Tl2ZnBr4 (P21)

The starting structure is that of Tl2ZnI4 (P2_1), with I replaced by Br.

How was it computed?
Structure relaxed by PBE in the program GPAW. Also run on that structure: the hybrid HSE06@PBE (GPAW). Relaxed separately: the machine-learned potential PET-OMat-S.

Computing times, on virtual CPUs of a shared server
Method | k-points | One run
PBE (GPAW) | 4×4×3 | 4.9 min on 8 CPUs
TPSS (VASP) | 4×4×3 | not given
HSE06@PBE (GPAW) | 2×2×2 | 4.2 min on 4 CPUs
PET-OMat-S | n/a | under 1 s on 1 CPU
One run is the wall time to compute the 14-atom cell from scratch, at fixed geometry with those k-points, plus any analysis of its bands, orbitals and charges, which differs between methods.

Spin-orbit coupling is left out of the properties listed below, though the crystal holds Tl. The formation energy's elemental references include the Br2 molecule.

Where are the atoms?
The crystal is monoclinic (P21). Its primitive cell in fractional coordinates:
a, b, c = 7.511, 7.732, 9.255 Å; α, β, γ = 90°, 108.36°, 90°
Zn 0.2234 0.0258 0.7971
Zn 0.7766 0.5258 0.2029
Br 0.9861 0.2564 0.7268
Br 0.0139 0.7564 0.2732
Br 0.0361 0.7621 0.7442
Br 0.9639 0.2621 0.2558
Br 0.577 0.5547 0.3645
Br 0.423 0.0547 0.6355
Br 0.597 0.5631 0.9358
Br 0.403 0.0631 0.0642
Tl 0.7408 0.9682 0.4354
Tl 0.2592 0.4682 0.5646
Tl 0.7781 0.9824 0.9512
Tl 0.2219 0.4824 0.0488

What does the calculation predict?
Property | PBE | HSE06@PBE | PET-OMat-S
Band gap (eV) | 3.52 | 4.34 | n/a
Formation energy (eV/atom) | −0.987 | n/a | −1.042
Volume per atom (Å³) | 36.44 | n/a | 36.61
Bulk modulus (GPa) | n/a | n/a | 8

In PBE the gap is nearly direct; the valence edge is mainly Br p. LDA in the program VASP disagrees on the volume per atom, giving 29.53 Å³. Local-orbital PBE in the program SIESTA disagrees on the volume per atom, giving 33.73 Å³.

What is known of its stability?
At 0 K, local-orbital PBE in the program SIESTA finds no imaginary vibration at the zone centre.